Relaxed structures: Fe3Al

The amount of Pb in Fe3Al was varied, by putting it in place of one Al atom in cells of 32 and 16 atoms. In each cell the atoms and the lattice relaxed.

Fe3Al (Fm-3m), spin-polarized, relaxed in LDA (Quantum ESPRESSO):
{"group": "Fm-3m", "cell": {"a": 5.584}, "sites": [["Al", "4b", 0, 0, 0.5], ["Fe", "4a", 0, 0, 0], ["Fe", "8c", 0.25, 0.25, 0.25]]}

Fe3Al (Fm-3m), spin-polarized, relaxed in HSE06 (our DFT code):
{"group": "Fm-3m", "cell": {"a": 5.891}, "sites": [["Al", "4b", 0, 0, 0.5], ["Fe", "4a", 0, 0, 0], ["Fe", "8c", 0.25, 0.25, 0.25]]}

Fe3Al (Fm-3m), spin-polarized, relaxed in HSE12s (our DFT code):
{"group": "Fm-3m", "cell": {"a": 5.948}, "sites": [["Al", "4b", 0, 0, 0.5], ["Fe", "4a", 0, 0, 0], ["Fe", "8c", 0.25, 0.25, 0.25]]}

Pb substituting for Al in Fe3Al (Fm-3m), 12.5% Pb, spin-polarized, relaxed in r2SCAN (our DFT code):
{"group": "Fm-3m", "cell": {"a": 11.665}, "sites": [["Al", "4a", 0, 0, 0], ["Al", "24d", 0, 0.25, 0.25], ["Fe", "8c", 0.25, 0.25, 0.25], ["Fe", "24e", 0, 0, 0.2478], ["Fe", "32f", 0.1252, 0.1252, 0.1252], ["Fe", "32f", 0.1295, 0.1295, 0.3705], ["Pb", "4b", 0, 0, 0.5]]}

Pb substituting for Al in Fe3Al (Fm-3m), 12.5% Pb, spin-polarized, relaxed in PBEsol (our DFT code):
{"group": "Fm-3m", "cell": {"a": 11.414}, "sites": [["Al", "4a", 0, 0, 0], ["Al", "24d", 0, 0.25, 0.25], ["Fe", "8c", 0.25, 0.25, 0.25], ["Fe", "24e", 0, 0, 0.2469], ["Fe", "32f", 0.1251, 0.1251, 0.1251], ["Fe", "32f", 0.1298, 0.1298, 0.3702], ["Pb", "4b", 0, 0, 0.5]]}

Pb substituting for Al in Fe3Al (Fm-3m), 12.5% Pb, spin-polarized, relaxed in TM (VASP):
{"group": "Fm-3m", "cell": {"a": 11.456}, "sites": [["Al", "4a", 0, 0, 0], ["Al", "24d", 0, 0.25, 0.25], ["Fe", "8c", 0.25, 0.25, 0.25], ["Fe", "24e", 0, 0, 0.2474], ["Fe", "32f", 0.1252, 0.1252, 0.1252], ["Fe", "32f", 0.1298, 0.1298, 0.3702], ["Pb", "4b", 0, 0, 0.5]]}

Pb substituting for Al in Fe3Al (Fm-3m), 25% Pb, spin-polarized, relaxed in r2SCAN (our DFT code):
{"group": "Pm-3m", "cell": {"a": 5.886}, "sites": [["Al", "3d", 0, 0, 0.5], ["Fe", "1a", 0, 0, 0], ["Fe", "3c", 0, 0.5, 0.5], ["Fe", "8g", 0.2409, 0.2409, 0.2409], ["Pb", "1b", 0.5, 0.5, 0.5]]}

Pb substituting for Al in Fe3Al (Fm-3m), 25% Pb, spin-polarized, relaxed in PBEsol (our DFT code):
{"group": "Pm-3m", "cell": {"a": 5.758}, "sites": [["Al", "3d", 0, 0, 0.5], ["Fe", "1a", 0, 0, 0], ["Fe", "3c", 0, 0.5, 0.5], ["Fe", "8g", 0.2405, 0.2405, 0.2405], ["Pb", "1b", 0.5, 0.5, 0.5]]}

Pb substituting for Al in Fe3Al (Fm-3m), 25% Pb, spin-polarized, relaxed in LDA (Quantum ESPRESSO):
{"group": "Pm-3m", "cell": {"a": 5.683}, "sites": [["Al", "3d", 0, 0, 0.5], ["Fe", "1a", 0, 0, 0], ["Fe", "3c", 0, 0.5, 0.5], ["Fe", "8g", 0.2406, 0.2406, 0.2406], ["Pb", "1b", 0.5, 0.5, 0.5]]}

Pb substituting for Al in Fe3Al (Fm-3m), 25% Pb, spin-polarized, relaxed in TM (VASP):
{"group": "Pm-3m", "cell": {"a": 5.782}, "sites": [["Al", "3d", 0, 0, 0.5], ["Fe", "1a", 0, 0, 0], ["Fe", "3c", 0, 0.5, 0.5], ["Fe", "8g", 0.2402, 0.2402, 0.2402], ["Pb", "1b", 0.5, 0.5, 0.5]]}

Pb substituting for Al in Fe3Al (Fm-3m), 25% Pb, spin-polarized, relaxed in HSE06 (our DFT code):
{"group": "Pm-3m", "cell": {"a": 5.976}, "sites": [["Al", "3d", 0, 0, 0.5], ["Fe", "1a", 0, 0, 0], ["Fe", "3c", 0, 0.5, 0.5], ["Fe", "8g", 0.241, 0.241, 0.241], ["Pb", "1b", 0.5, 0.5, 0.5]]}

Pb substituting for Al in Fe3Al (Fm-3m), 25% Pb, spin-polarized, relaxed in HSE12s (our DFT code):
{"group": "Pm-3m", "cell": {"a": 6.069}, "sites": [["Al", "3d", 0, 0, 0.5], ["Fe", "1a", 0, 0, 0], ["Fe", "3c", 0, 0.5, 0.5], ["Fe", "8g", 0.2414, 0.2414, 0.2414], ["Pb", "1b", 0.5, 0.5, 0.5]]}
